Li3ZnSn (R3m)

The starting structure is that of Li3Ga2 (R-3m), with Ga replaced by equal parts of Zn and Sn in one ordered arrangement.

PBE: plane-wave DFT (GPAW), gave the structure
SevenNet-0: machine-learned potential, relaxed for itself

Computing times, on virtual CPUs of a shared server
Method | k-points | One run
PBE (GPAW) | 10×10×10 | 2.8 min on 2 CPUs
SevenNet-0 | n/a | under 1 s on 1 CPU
One run is the wall time to compute the 5-atom cell from scratch, at fixed geometry with those k-points, plus any analysis of its bands, orbitals and charges, which differs between methods.

The density of states is a broadened average over interpolated bands, and can be 20% or more from the value at the Fermi level itself.

Property | Method and value
Formation energy (eV/atom) | PBE gives −0.320, SevenNet-0 gives −0.327
Volume per atom (Å³) | PBE gives 16.98, SevenNet-0 gives 17.00
Bulk modulus (GPa) | SevenNet-0 gives 37
Density of states at E_F (states/eV per atom) | PBE gives 0.22

It has no band gap in PBE.

At 0 K, SevenNet-0 finds no imaginary vibration in a supercell of 40 atoms.

The crystal is trigonal (R3m). Its primitive cell in POSCAR format:
Li3ZnSn
1.0
2.2771 1.3147 4.7266
-2.2771 1.3147 4.7266
0 -2.6294 4.7266
Li Zn Sn
3 1 1
Direct
0.3988 0.3988 0.3988
0.5924 0.5924 0.5924
0.0039 0.0039 0.0039
0.2055 0.2055 0.2055
0.7993 0.7993 0.7993